Relaxed structures: Tl3TiF6

In Tl3TiF6, every Ti atom was replaced by Sc or Ru. Each began in the structure of Tl3TiF6, and the atoms and the lattice relaxed within its symmetry.

Tl3TiF6 (Fm-3m), spin-polarized, unstable to distortion according to a learned potential, relaxed in PBE (GPAW):
{"group": "Fm-3m", "cell": {"a": 9.317}, "sites": [["F", "24e", 0, 0, 0.2088], ["Ti", "4a", 0, 0, 0], ["Tl", "4b", 0, 0, 0.5], ["Tl", "8c", 0.25, 0.25, 0.25]]}

Tl3ScF6 (Fm-3m), unstable to distortion according to a learned potential, relaxed in PBE (GPAW):
{"group": "Fm-3m", "cell": {"a": 9.359}, "sites": [["F", "24e", 0, 0, 0.2167], ["Sc", "4a", 0, 0, 0], ["Tl", "4b", 0, 0, 0.5], ["Tl", "8c", 0.25, 0.25, 0.25]]}
